Relaxed structures: In3GaAs3Sb

In In3GaAs3Sb, one In atom in 12 (next to 2 As and 2 Sb) was replaced by Zn, Cd or Hf. All runs used one cell of 32 atoms, in which the atoms and the lattice relaxed.

In3GaAs3Sb (Pm), relaxed in r2SCAN (our DFT code):
{"group": "Pm", "cell": {"a": 7.504, "b": 4.309, "c": 7.52, "beta": 109.41}, "sites": [["As", "1a", 0.0089, 0, 0.9902], ["As", "1a", 0.5011, 0, 0.5024], ["As", "1b", 0.4849, 0.5, 0.9962], ["Ga", "1b", 0.1311, 0.5, 0.8877], ["In", "1a", 0.1335, 0, 0.3626], ["In", "1a", 0.6244, 0, 0.8767], ["In", "1b", 0.6121, 0.5, 0.3691], ["Sb", "1b", 0.004, 0.5, 0.5152]]}

In3GaAs3Sb (Pm), relaxed in SOGGA (VASP):
{"group": "Pm", "cell": {"a": 7.445, "b": 4.277, "c": 7.465, "beta": 109.31}, "sites": [["As", "1a", 0.0085, 0, 0.9896], ["As", "1a", 0.5013, 0, 0.5028], ["As", "1b", 0.4849, 0.5, 0.996], ["Ga", "1b", 0.1309, 0.5, 0.8883], ["In", "1a", 0.1334, 0, 0.362], ["In", "1a", 0.6248, 0, 0.877], ["In", "1b", 0.6122, 0.5, 0.3686], ["Sb", "1b", 0.004, 0.5, 0.5156]]}

In3GaAs3Sb (Pm), relaxed in HSE06 (our DFT code):
{"group": "Pm", "cell": {"a": 7.509, "b": 4.311, "c": 7.526, "beta": 109.55}, "sites": [["As", "1a", 0.0085, 0, 0.9904], ["As", "1a", 0.5011, 0, 0.5023], ["As", "1b", 0.4857, 0.5, 0.9965], ["Ga", "1b", 0.131, 0.5, 0.8875], ["In", "1a", 0.1335, 0, 0.3628], ["In", "1a", 0.6242, 0, 0.8767], ["In", "1b", 0.6121, 0.5, 0.3694], ["Sb", "1b", 0.0038, 0.5, 0.5143]]}

Zn substituting for In (next to 2 As and 2 Sb) in In3GaAs3Sb (Pm), 1 in 12, relaxed in r2SCAN (our DFT code):
32
Lattice="-4.9767 0 -7.0629 7.4972 8.481 -0.0227 7.4972 -8.481 -0.0227" pbc="T T T"
As -1.12 -2.108 -7.056
As 6.386 -2.121 -7.085
As -1.12 2.108 -7.056
As 6.386 2.121 -7.085
As 2.432 -4.239 -7.002
As 2.434 0 -7.003
As 2.432 4.239 -7.002
Ga 1.274 -6.4 -6.317
Ga 1.274 6.4 -6.317
In 5.034 -4.247 -6.227
Ga 1.243 -2.118 -6.246
In -2.505 0 -6.177
In 5.036 0 -6.227
Ga 1.243 2.118 -6.246
In 5.034 4.247 -6.227
Sb 8.789 -2.131 -3.695
Sb 8.789 2.131 -3.695
As 5.004 -4.235 -3.58
Sb 1.195 -1.959 -3.607
As 5.009 0 -3.581
Sb 1.195 1.959 -3.607
As 5.004 4.235 -3.58
As -2.345 0 -3.534
In 3.874 -6.406 -2.639
In 7.409 -4.279 -2.579
In 3.79 -2.119 -2.63
In 7.397 0 -2.569
In 3.79 2.119 -2.63
In 7.409 4.279 -2.579
In 3.874 6.406 -2.639
Zn -0.161 0 -2.494
As 14.92 0 -0.095

Zn substituting for In (next to 2 As and 2 Sb) in In3GaAs3Sb (Pm), 1 in 12, relaxed in PBEsol (our DFT code):
32
Lattice="-4.9635 0 -7.0381 7.4727 8.4469 -0.0193 7.4727 -8.4469 -0.0193" pbc="T T T"
As 6.361 -2.114 -7.055
As 6.361 2.114 -7.055
As 2.424 -4.222 -6.973
As -1.119 -2.098 -7.029
As 2.426 0 -6.971
As -1.119 2.098 -7.029
As 2.424 4.222 -6.973
Ga 1.269 -6.373 -6.297
Ga 1.269 6.373 -6.297
In 5.013 -4.231 -6.203
Ga 1.24 -2.11 -6.223
In -2.499 0 -6.157
In 5.015 0 -6.203
Ga 1.24 2.11 -6.223
In 5.013 4.231 -6.203
Sb 8.758 -2.121 -3.676
Sb 8.758 2.121 -3.676
As 4.987 -4.219 -3.564
Sb 1.185 -1.939 -3.588
As 4.989 0 -3.565
Sb 1.185 1.939 -3.588
As 4.987 4.219 -3.564
As -2.331 0 -3.521
In 3.857 -6.382 -2.627
In 7.386 -4.263 -2.567
In 3.772 -2.112 -2.619
In 7.37 0 -2.553
In 3.772 2.112 -2.619
In 7.386 4.263 -2.567
In 3.857 6.382 -2.627
Zn -0.165 0 -2.476
As 14.877 0 -0.088

Zn substituting for In (next to 2 As and 2 Sb) in In3GaAs3Sb (Pm), 1 in 12, relaxed in SOGGA (VASP):
32
Lattice="-4.9468 0 -7.0165 7.4481 8.4109 -0.0197 7.4481 -8.4109 -0.0197" pbc="T T T"
As -1.112 -2.089 -7.009
As 6.342 -2.105 -7.035
As -1.112 2.089 -7.009
As 6.342 2.105 -7.035
As 2.417 -4.204 -6.949
As 2.419 0 -6.947
As 2.417 4.204 -6.949
Ga 1.265 -6.346 -6.278
Ga 1.265 6.346 -6.278
In 4.997 -4.214 -6.187
Ga 1.237 -2.101 -6.205
In 4.999 0 -6.187
Ga 1.237 2.101 -6.205
In 4.997 4.214 -6.187
In -2.489 0 -6.14
Sb 8.729 -2.113 -3.666
Sb 8.729 2.113 -3.666
As 4.971 -4.201 -3.557
Sb 1.18 -1.926 -3.578
As 4.972 0 -3.558
Sb 1.18 1.926 -3.578
As 4.971 4.201 -3.557
As -2.321 0 -3.514
In 3.844 -6.356 -2.62
In 7.361 -4.247 -2.556
In 3.758 -2.103 -2.612
In 3.758 2.103 -2.612
In 7.361 4.247 -2.556
In 3.844 6.356 -2.62
Zn -0.167 0 -2.461
In 7.344 0 -2.543
As 14.829 0 -0.082

Zn substituting for In (next to 2 As and 2 Sb) in In3GaAs3Sb (Pm), 1 in 12, relaxed in HSE06 (our DFT code):
32
Lattice="-4.9653 0 -7.0539 7.4868 8.4618 -0.0274 7.4868 -8.4618 -0.0274" pbc="T T T"
As -1.121 -2.103 -7.06
As 6.374 -2.116 -7.093
As -1.121 2.103 -7.06
As 6.374 2.116 -7.093
As 2.435 -4.233 -7.003
As 2.437 0 -7.005
As 2.435 4.233 -7.003
Ga 1.268 -6.386 -6.295
Ga 1.268 6.386 -6.295
In 5.033 -4.237 -6.216
Ga 1.24 -2.115 -6.234
In -2.495 0 -6.162
In 5.033 0 -6.215
Ga 1.24 2.115 -6.234
In 5.033 4.237 -6.216
Sb 8.774 -2.129 -3.688
Sb 8.774 2.129 -3.688
As 5.008 -4.229 -3.576
Sb 1.204 -1.957 -3.606
As 5.01 0 -3.577
Sb 1.204 1.957 -3.606
As 5.008 4.229 -3.576
As -2.344 0 -3.529
In 3.863 -6.392 -2.652
In 3.863 6.392 -2.652
In 7.409 -4.276 -2.586
In 3.788 -2.117 -2.644
In 7.396 0 -2.577
In 3.788 2.117 -2.644
In 7.409 4.276 -2.586
Zn -0.155 0 -2.491
As 14.901 0 -0.092

Cd substituting for In (next to 2 As and 2 Sb) in In3GaAs3Sb (Pm), 1 in 12, relaxed in r2SCAN (our DFT code):
32
Lattice="-4.9985 0 -7.1034 7.5333 8.5089 -0.025 7.5333 -8.5089 -0.025" pbc="T T T"
As 2.451 -4.278 -7.056
As -1.121 -2.114 -7.108
As 6.415 -2.128 -7.127
As 2.452 0 -7.069
As -1.121 2.114 -7.108
As 6.415 2.128 -7.127
As 2.451 4.278 -7.056
As 9.98 0 -7.032
Ga 1.262 -6.402 -6.306
In 5.064 -4.264 -6.268
Ga 1.266 -2.137 -6.338
In 5.057 0 -6.266
Ga 1.266 2.137 -6.338
In 5.064 4.264 -6.268
Ga 1.262 6.402 -6.306
In -2.502 0 -6.208
Sb 8.791 -2.17 -3.686
Sb 1.288 -2.043 -3.703
Sb 1.288 2.043 -3.703
Sb 8.791 2.17 -3.686
As 5.037 -4.275 -3.609
As -2.475 0 -3.578
As 5.04 0 -3.61
As 5.037 4.275 -3.609
In 3.85 -6.412 -2.65
In 3.855 -2.139 -2.653
In 3.855 2.139 -2.653
In 3.85 6.412 -2.65
In 7.434 -4.338 -2.592
In 7.437 0 -2.601
In 7.434 4.338 -2.592
Cd -0.141 0 -2.469

Cd substituting for In (next to 2 As and 2 Sb) in In3GaAs3Sb (Pm), 1 in 12, relaxed in PBEsol (our DFT code):
32
Lattice="-4.9836 0 -7.0805 7.5054 8.4689 -0.021 7.5054 -8.4689 -0.021" pbc="T T T"
As -1.121 -2.104 -7.083
As 6.386 -2.118 -7.098
As -1.121 2.104 -7.083
As 6.386 2.118 -7.098
As 2.443 -4.257 -7.028
As 2.443 0 -7.042
As 9.944 0 -7.006
As 2.443 4.257 -7.028
Ga 1.255 -6.371 -6.286
Ga 1.26 -2.127 -6.318
Ga 1.26 2.127 -6.318
Ga 1.255 6.371 -6.286
In 5.04 -4.244 -6.244
In -2.496 0 -6.188
In 5.033 0 -6.242
In 5.04 4.244 -6.244
Sb 8.756 -2.163 -3.668
Sb 1.28 -2.018 -3.687
Sb 1.28 2.018 -3.687
Sb 8.756 2.163 -3.668
As 5.017 -4.257 -3.594
As -2.459 0 -3.565
As 5.019 0 -3.594
As 5.017 4.257 -3.594
In 3.829 -6.383 -2.638
In 7.407 -4.325 -2.578
In 3.837 -2.13 -2.64
In 7.409 0 -2.587
In 3.837 2.13 -2.64
In 7.407 4.325 -2.578
In 3.829 6.383 -2.638
Cd -0.148 0 -2.454

Cd substituting for In (next to 2 As and 2 Sb) in In3GaAs3Sb (Pm), 1 in 12, relaxed in SOGGA (VASP):
32
Lattice="-4.9656 0 -7.0585 7.4791 8.4315 -0.0217 7.4791 -8.4315 -0.0217" pbc="T T T"
As -1.115 -2.095 -7.063
As 6.366 -2.109 -7.079
As -1.115 2.095 -7.063
As 6.366 2.109 -7.079
As 2.435 -4.24 -7.004
As 2.435 0 -7.019
As 9.912 0 -6.974
As 2.435 4.24 -7.004
Ga 1.251 -6.342 -6.265
Ga 1.257 -2.119 -6.303
Ga 1.257 2.119 -6.303
Ga 1.251 6.342 -6.265
In 5.023 -4.225 -6.227
In -2.483 0 -6.17
In 5.015 0 -6.225
In 5.023 4.225 -6.227
Sb 8.722 -2.158 -3.657
Sb 1.276 -2.002 -3.681
Sb 1.276 2.002 -3.681
Sb 8.722 2.158 -3.657
As 5 -4.239 -3.587
As -2.449 0 -3.556
As 5.003 0 -3.587
As 5 4.239 -3.587
In 3.813 -6.356 -2.63
In 7.379 -4.315 -2.567
In 3.824 -2.121 -2.633
In 7.383 0 -2.579
In 3.824 2.121 -2.633
In 7.379 4.315 -2.567
In 3.813 6.356 -2.63
Cd -0.149 0 -2.436

Hf substituting for In (next to 2 As and 2 Sb) in In3GaAs3Sb (Pm), 1 in 12, relaxed in r2SCAN (our DFT code):
32
Lattice="-5.0054 0 -7.1138 7.5147 8.6158 -0.0047 7.5147 -8.6158 -0.0047" pbc="T T T"
As -1.147 -2.17 -7.1
As 6.375 -2.15 -7.082
As 2.428 0 -7.055
As -1.147 2.17 -7.1
As 6.375 2.15 -7.082
As 2.425 -4.31 -7.035
As 9.925 0 -6.994
As 2.425 4.31 -7.035
Ga 1.246 -2.148 -6.385
Ga 1.246 2.148 -6.385
Ga 1.237 -6.432 -6.301
In -2.467 0 -6.29
In 5.022 0 -6.252
Ga 1.237 6.432 -6.301
In 5.022 -4.298 -6.25
In 5.022 4.298 -6.25
Sb 8.781 -2.178 -3.651
Sb 1.235 -2.06 -3.696
Sb 1.235 2.06 -3.696
Sb 8.781 2.178 -3.651
As 5.013 -4.303 -3.585
As -2.473 0 -3.598
As 5.013 0 -3.591
As 5.013 4.303 -3.585
In 3.849 -6.443 -2.607
In 7.424 -4.348 -2.567
In 3.846 -2.147 -2.632
In 7.426 0 -2.588
In 3.846 2.147 -2.632
In 7.424 4.348 -2.567
In 3.849 6.443 -2.607
Hf -0.163 0 -2.494

Hf substituting for In (next to 2 As and 2 Sb) in In3GaAs3Sb (Pm), 1 in 12, relaxed in PBEsol (our DFT code):
32
Lattice="-4.9846 0 -7.0992 7.4779 8.5617 -0.0008 7.4779 -8.5617 -0.0008" pbc="T T T"
As -1.149 -2.16 -7.09
As 6.344 -2.135 -7.06
As 6.344 2.135 -7.06
As -1.149 2.16 -7.09
As 2.413 -4.289 -7.013
As 2.417 0 -7.036
As 2.413 4.289 -7.013
As 9.872 0 -6.949
Ga 1.238 -2.138 -6.383
Ga 1.238 2.138 -6.383
Ga 1.229 -6.393 -6.272
In -2.459 0 -6.291
Ga 1.229 6.393 -6.272
In 4.994 -4.269 -6.23
In 4.994 0 -6.233
In 4.994 4.269 -6.23
Sb 1.22 -2.017 -3.703
Sb 1.22 2.017 -3.703
As 4.989 -4.278 -3.578
Sb 8.737 -2.174 -3.627
As -2.451 0 -3.613
As 4.984 0 -3.584
Sb 8.737 2.174 -3.627
As 4.989 4.278 -3.578
In 3.837 -6.411 -2.596
In 7.388 -4.344 -2.551
In 3.816 -2.136 -2.627
In 7.386 0 -2.575
In 3.816 2.136 -2.627
In 7.388 4.344 -2.551
In 3.837 6.411 -2.596
Hf -0.175 0 -2.464

Hf substituting for In (next to 2 As and 2 Sb) in In3GaAs3Sb (Pm), 1 in 12, relaxed in SOGGA (VASP):
32
Lattice="-4.963 0 -7.0768 7.4504 8.5215 -0.0042 7.4504 -8.5215 -0.0042" pbc="T T T"
As -1.14 -2.152 -7.075
As -1.14 2.152 -7.075
As 2.409 -4.273 -6.989
As 6.327 -2.124 -7.044
As 2.413 0 -7.016
As 6.327 2.124 -7.044
As 2.409 4.273 -6.989
As 9.835 0 -6.91
Ga 1.238 -2.13 -6.377
Ga 1.238 2.13 -6.377
In -2.446 0 -6.282
Ga 1.227 -6.363 -6.245
In 4.98 -4.248 -6.216
In 4.98 0 -6.218
In 4.98 4.248 -6.216
Ga 1.227 6.363 -6.245
Sb 1.213 -1.99 -3.706
Sb 1.213 1.99 -3.706
As 4.973 -4.259 -3.573
Sb 8.704 -2.173 -3.612
As -2.436 0 -3.614
As 4.965 0 -3.579
Sb 8.704 2.173 -3.612
As 4.973 4.259 -3.573
In 3.828 -6.386 -2.591
In 3.798 -2.127 -2.626
In 7.358 0 -2.569
In 3.798 2.127 -2.626
In 3.828 6.386 -2.591
In 7.362 -4.342 -2.54
In 7.362 4.342 -2.54
Hf -0.182 0 -2.436

Hf substituting for In (next to 2 As and 2 Sb) in In3GaAs3Sb (Pm), 1 in 12, relaxed in HSE06 (our DFT code):
32
Lattice="-4.9991 0 -7.1071 7.5127 8.631 -0.0098 7.5127 -8.631 -0.0098" pbc="T T T"
As -1.143 -2.175 -7.092
As 6.374 -2.155 -7.081
As 2.433 0 -7.062
As -1.143 2.175 -7.092
As 6.374 2.155 -7.081
As 2.431 -4.318 -7.041
As 9.935 0 -6.98
As 2.431 4.318 -7.041
Ga 1.262 -2.151 -6.384
Ga 1.262 2.151 -6.384
Ga 1.249 -6.439 -6.304
In 5.024 -4.307 -6.251
In -2.45 0 -6.282
In 5.023 0 -6.255
In 5.024 4.307 -6.251
Ga 1.249 6.439 -6.304
Sb 8.779 -2.182 -3.656
Sb 1.234 -2.064 -3.694
Sb 1.234 2.064 -3.694
Sb 8.779 2.182 -3.656
As 5.009 -4.307 -3.585
As -2.482 0 -3.589
As 5.01 0 -3.592
As 5.009 4.307 -3.585
In 3.846 -6.449 -2.607
In 7.425 -4.355 -2.579
In 3.843 -2.148 -2.631
In 7.429 0 -2.602
In 3.843 2.148 -2.631
In 7.425 4.355 -2.579
In 3.846 6.449 -2.607
Hf -0.163 0 -2.48
